Relaxed structures: SrCuPtGe2

Films of SrCuPtGe2 with (100) faces were cut to different thicknesses. Each has the bulk's composition, and bare surfaces. The in-plane lattice was held at the bulk's, and all atoms relaxed.

SrCuPtGe2 (I-4m2), relaxed in r2SCAN+SOC:
{"group": "I-4m2", "cell": {"a": 4.314, "c": 10.343}, "sites": [["Cu", "2c", 0, 0.5, 0.25], ["Ge", "4e", 0, 0, 0.3713], ["Pt", "2d", 0, 0.5, 0.75], ["Sr", "2a", 0, 0, 0]]}

The (100) surface of SrCuPtGe2 (I-4m2), 6.4 Å film, relaxed in r2SCAN:
15
Lattice="10.3188 0 0 0 4.3229 0 0 0 17.2874" pbc="T T F"
Ge 8.929 2.161 6.276
Ge 1.377 2.161 6.414
Sr 5.283 2.161 6.431
Pt 7.863 0 6.707
Cu 2.423 0 6.764
Ge 3.886 0 8.644
Ge 6.419 0 8.644
Sr 10.26 0 8.644
Pt 2.539 2.161 8.644
Cu 7.696 2.161 8.644
Cu 2.423 0 10.523
Pt 7.863 0 10.58
Ge 1.377 2.161 10.873
Sr 5.283 2.161 10.857
Ge 8.929 2.161 11.012

The (100) surface of SrCuPtGe2 (I-4m2), 6.4 Å film, relaxed in PBEsol:
15
Lattice="10.2502 0 0 0 4.2902 0 0 0 17.2874" pbc="T T F"
Ge 8.889 2.145 6.286
Ge 1.365 2.145 6.402
Sr 5.243 2.145 6.454
Pt 7.815 0 6.723
Cu 2.406 0 6.77
Ge 3.855 0 8.644
Ge 6.361 0 8.644
Sr 10.195 0 8.644
Pt 2.51 2.145 8.644
Cu 7.646 2.145 8.644
Cu 2.406 0 10.517
Pt 7.815 0 10.564
Sr 5.243 2.145 10.833
Ge 1.365 2.145 10.885
Ge 8.889 2.145 11.002

The (100) surface of SrCuPtGe2 (I-4m2), 6.4 Å film, relaxed in r2SCAN+SOC:
15
Lattice="10.3416 0 0 0 4.3147 0 0 0 17.2874" pbc="T T F"
Ge 8.944 2.157 6.283
Ge 1.374 2.157 6.422
Sr 5.306 2.157 6.429
Pt 7.88 0 6.71
Cu 2.424 0 6.778
Ge 3.903 0 8.644
Ge 6.435 0 8.644
Sr 10.28 0 8.644
Pt 2.55 2.157 8.644
Cu 7.712 2.157 8.644
Cu 2.424 0 10.51
Pt 7.88 0 10.578
Ge 1.374 2.157 10.865
Sr 5.306 2.157 10.858
Ge 8.944 2.157 11.005

The (100) surface of SrCuPtGe2 (I-4m2), 8.6 Å film, relaxed in r2SCAN:
20
Lattice="10.3188 0 0 0 4.3229 0 0 0 19.4312" pbc="T T F"
Ge 1.205 2.161 6.164
Ge 8.879 2.161 6.169
Sr 5.422 2.161 6.556
Cu 2.239 0 6.657
Pt 7.898 0 6.761
Pt 2.625 2.161 8.18
Cu 7.779 2.161 8.456
Ge 3.75 0 8.732
Sr 10.29 0 8.674
Ge 6.666 0 8.918
Ge 1.507 2.161 10.513
Ge 8.909 2.161 10.699
Sr 5.131 2.161 10.757
Cu 2.62 0 10.975
Pt 7.785 0 11.251
Pt 2.739 2.161 12.671
Cu 7.398 2.161 12.774
Sr 0.263 0 12.875
Ge 3.719 0 13.262
Ge 6.365 0 13.268

The (100) surface of SrCuPtGe2 (I-4m2), 8.6 Å film, relaxed in PBEsol:
20
Lattice="10.2502 0 0 0 4.2902 0 0 0 19.4312" pbc="T T F"
Ge 1.212 2.145 6.169
Ge 8.83 2.145 6.189
Sr 5.371 2.145 6.584
Cu 2.25 0 6.685
Pt 7.829 0 6.78
Pt 2.605 2.145 8.202
Cu 7.724 2.145 8.467
Sr 10.215 0 8.663
Ge 3.751 0 8.756
Ge 6.589 0 8.928
Ge 1.464 2.145 10.503
Ge 8.876 2.145 10.675
Sr 5.09 2.145 10.768
Cu 2.599 0 10.964
Pt 7.73 0 11.229
Pt 2.704 2.145 12.651
Cu 7.375 2.145 12.746
Sr 0.246 0 12.847
Ge 3.705 0 13.242
Ge 6.337 0 13.262

The (100) surface of SrCuPtGe2 (I-4m2), 8.6 Å film, relaxed in r2SCAN+SOC:
20
Lattice="10.3416 0 0 0 4.3147 0 0 0 19.4312" pbc="T T F"
Ge 1.201 2.157 6.166
Ge 8.896 2.157 6.172
Sr 5.441 2.157 6.558
Cu 2.234 0 6.66
Pt 7.915 0 6.769
Pt 2.634 2.157 8.172
Cu 7.8 2.157 8.458
Ge 3.756 0 8.726
Sr 10.315 0 8.679
Ge 6.686 0 8.92
Ge 1.515 2.157 10.511
Ge 8.927 2.157 10.706
Sr 5.144 2.157 10.752
Cu 2.63 0 10.973
Pt 7.805 0 11.259
Pt 2.744 2.157 12.662
Cu 7.405 2.157 12.771
Sr 0.271 0 12.873
Ge 3.725 0 13.259
Ge 6.371 0 13.266

The (100) surface of SrCuPtGe2 (I-4m2), 10.7 Å film, relaxed in r2SCAN:
25
Lattice="10.3188 0 0 0 4.3229 0 0 0 21.5749" pbc="T T F"
Ge 1.321 2.161 6.302
Ge 8.919 2.161 6.266
Sr 5.322 2.161 6.457
Cu 2.362 0 6.745
Pt 7.883 0 6.727
Pt 2.59 2.161 8.456
Sr 10.313 0 8.642
Cu 7.731 2.161 8.604
Ge 3.846 0 8.677
Ge 6.446 0 8.687
Cu 2.562 0 10.787
Pt 7.746 0 10.787
Ge 1.397 2.161 10.787
Sr 5.116 2.161 10.787
Ge 9.02 2.161 10.787
Ge 3.846 0 12.898
Ge 6.446 0 12.888
Sr 10.313 0 12.933
Cu 7.731 2.161 12.971
Pt 2.59 2.161 13.119
Cu 2.362 0 14.83
Pt 7.883 0 14.848
Sr 5.322 2.161 15.118
Ge 1.321 2.161 15.273
Ge 8.919 2.161 15.309

The (100) surface of SrCuPtGe2 (I-4m2), 10.7 Å film, relaxed in PBEsol:
25
Lattice="10.2502 0 0 0 4.2902 0 0 0 21.5749" pbc="T T F"
Ge 1.323 2.145 6.309
Ge 8.879 2.145 6.292
Sr 5.28 2.145 6.492
Pt 7.826 0 6.749
Cu 2.36 0 6.768
Pt 2.561 2.145 8.485
Cu 7.681 2.145 8.627
Ge 3.82 0 8.705
Ge 6.391 0 8.703
Sr 10.241 0 8.651
Cu 2.534 0 10.787
Pt 7.695 0 10.787
Ge 1.371 2.145 10.787
Sr 5.081 2.145 10.787
Ge 8.969 2.145 10.787
Ge 3.82 0 12.87
Ge 6.391 0 12.871
Sr 10.241 0 12.924
Cu 7.681 2.145 12.948
Pt 2.561 2.145 13.09
Cu 2.36 0 14.806
Pt 7.826 0 14.826
Sr 5.28 2.145 15.083
Ge 1.323 2.145 15.266
Ge 8.879 2.145 15.283

The (100) surface of SrCuPtGe2 (I-4m2), 10.7 Å film, relaxed in r2SCAN+SOC:
25
Lattice="10.3416 0 0 0 4.3147 0 0 0 21.5749" pbc="T T F"
Ge 1.316 2.157 6.304
Ge 8.933 2.157 6.27
Sr 5.344 2.157 6.46
Pt 7.894 0 6.737
Cu 2.357 0 6.754
Pt 2.598 2.157 8.448
Sr 10.338 0 8.644
Cu 7.75 2.157 8.607
Ge 3.854 0 8.679
Ge 6.46 0 8.693
Cu 2.576 0 10.787
Pt 7.768 0 10.787
Ge 1.412 2.157 10.787
Sr 5.128 2.157 10.787
Ge 9.04 2.157 10.787
Ge 3.854 0 12.896
Ge 6.46 0 12.882
Sr 10.338 0 12.931
Cu 7.75 2.157 12.968
Pt 2.598 2.157 13.126
Cu 2.357 0 14.821
Pt 7.894 0 14.838
Sr 5.344 2.157 15.115
Ge 1.316 2.157 15.27
Ge 8.933 2.157 15.305

The (100) surface of SrCuPtGe2 (I-4m2), 12.9 Å film, relaxed in r2SCAN:
30
Lattice="10.3188 0 0 0 4.3229 0 0 0 23.7186" pbc="T T F"
Ge 1.241 2.161 6.183
Ge 8.862 2.161 6.205
Sr 5.359 2.161 6.482
Cu 2.27 0 6.676
Pt 7.841 0 6.726
Pt 2.632 2.161 8.235
Cu 7.728 2.161 8.525
Sr 10.308 0 8.587
Ge 3.768 0 8.721
Ge 6.483 0 8.761
Ge 1.455 2.161 10.586
Ge 9.045 2.161 10.669
Sr 5.173 2.161 10.81
Pt 7.781 0 10.915
Cu 2.604 0 10.972
Cu 7.763 2.161 12.747
Pt 2.622 2.161 12.804
Sr 0.013 0 12.908
Ge 3.886 0 13.049
Ge 6.615 0 13.132
Ge 1.323 2.161 14.957
Ge 8.927 2.161 14.998
Sr 5.149 2.161 15.132
Cu 2.569 0 15.194
Pt 7.792 0 15.484
Pt 2.682 2.161 16.993
Cu 7.429 2.161 17.043
Sr 0.2 0 17.237
Ge 3.703 0 17.514
Ge 6.401 0 17.536

The (100) surface of SrCuPtGe2 (I-4m2), 12.9 Å film, relaxed in PBEsol:
30
Lattice="10.2502 0 0 0 4.2902 0 0 0 23.7186" pbc="T T F"
Ge 1.258 2.145 6.192
Ge 8.82 2.145 6.259
Sr 5.302 2.145 6.52
Cu 2.292 0 6.702
Pt 7.773 0 6.766
Pt 2.595 2.145 8.281
Sr 10.244 0 8.59
Cu 7.676 2.145 8.581
Ge 3.738 0 8.772
Ge 6.397 0 8.781
Ge 1.446 2.145 10.601
Ge 9.015 2.145 10.679
Sr 5.129 2.145 10.828
Pt 7.723 0 10.886
Cu 2.591 0 10.991
Cu 7.716 2.145 12.728
Pt 2.598 2.145 12.833
Sr 0.004 0 12.891
Ge 3.89 0 13.039
Ge 6.571 0 13.118
Ge 1.272 2.145 14.938
Ge 8.863 2.145 14.946
Cu 2.551 0 15.137
Sr 5.119 2.145 15.128
Pt 7.72 0 15.438
Pt 2.647 2.145 16.953
Cu 7.417 2.145 17.017
Sr 0.177 0 17.198
Ge 3.695 0 17.459
Ge 6.384 0 17.526

The (100) surface of SrCuPtGe2 (I-4m2), 12.9 Å film, relaxed in r2SCAN+SOC:
30
Lattice="10.3416 0 0 0 4.3147 0 0 0 23.7186" pbc="T T F"
Ge 1.25 2.157 6.185
Ge 8.884 2.157 6.218
Sr 5.371 2.157 6.485
Cu 2.283 0 6.682
Pt 7.855 0 6.737
Pt 2.633 2.157 8.241
Cu 7.746 2.157 8.534
Sr 10.332 0 8.584
Ge 3.773 0 8.729
Ge 6.492 0 8.764
Ge 1.46 2.157 10.587
Ge 9.067 2.157 10.671
Sr 5.181 2.157 10.813
Pt 7.795 0 10.911
Cu 2.61 0 10.978
Cu 7.781 2.157 12.74
Pt 2.624 2.157 12.808
Sr 0.011 0 12.906
Ge 3.896 0 13.048
Ge 6.631 0 13.132
Ge 1.321 2.157 14.955
Ge 8.944 2.157 14.99
Sr 5.161 2.157 15.134
Cu 2.575 0 15.184
Pt 7.804 0 15.477
Pt 2.684 2.157 16.982
Cu 7.454 2.157 17.036
Sr 0.2 0 17.234
Ge 3.713 0 17.501
Ge 6.421 0 17.533
